Cu4Co3Pt (P4/mmm)

This crystal was built from Fe4Co3Pt (P4/mmm; itself made from CoFe by substitution) by replacing Fe by Cu.

VASP relaxed the cell in PBEsol, with PBE PAW potentials (Co, Cu, Pt), a 500 eV cutoff, Gaussian smearing of 0.1 eV. A copy was also relaxed with the machine-learned potential PET-OMat-S.

Computing times, on virtual CPUs of a shared server
Method | k-points | One run
PBEsol (VASP) | 12×12×3 | 4.2 min on 2 CPUs
PET-OMat-S | n/a | under 1 s on 1 CPU
One run is the wall time to compute the 8-atom cell from scratch, at fixed geometry with those k-points, plus any analysis of its bands, orbitals and charges, which differs between methods.

The cell's proportions changed by 24% as it relaxed. The density of states is a broadened average over interpolated bands, and can be 20% or more from the value at the Fermi level itself. The spins were started parallel, and another order may lie lower.

Property | PBEsol | PET-OMat-S
Formation energy (eV/atom) | 0.159 | 0.139
Spin moment per atom (μB) | 0.64 | n/a
Volume per atom (Å³) | 11.63 | 12.11
Bulk modulus (GPa) | n/a | 171
Density of states at E_F (states/eV per atom) | 1.09 | n/a

It has no band gap in PBEsol, and the states at the Fermi level are mainly Co d.

At 0 K, PET-OMat-S finds no imaginary vibration at the zone centre. In PBEsol it is unstable against its elements.

Tetragonal, P4/mmm (No. 123), with a = 2.558 Å, c = 14.216 Å
Cu 2g (0, 0, 0.1371), 2g (0, 0, 0.3795)
Co 2h (1/2, 1/2, 0.2587), 1d (1/2, 1/2, 1/2)
Pt 1c (1/2, 1/2, 0)